Relaxed structures: GeSiO4

In GeSiO4, a fraction x of the Ge atoms was replaced by Sn. Every composition used one cell of 12 atoms with 2 of these sites, and the atoms and the lattice relaxed.

SnGeSi2O8 (C2), relaxed in r2SCAN (VASP):
{"group": "C2", "cell": {"a": 7.115, "b": 7.087, "c": 7.184, "beta": 90.11}, "sites": [["Ge", "2a", 0, 0.1783, 0], ["O", "4c", 0.0401, 0.681, 0.7314], ["O", "4c", 0.0533, 0.3123, 0.8041], ["O", "4c", 0.187, 0.0324, 0.0591], ["O", "4c", 0.2104, 0.9769, 0.4337], ["Si", "4c", 0.1771, 0.5004, 0.762], ["Sn", "2b", 0, 0.8156, 0.5]]}
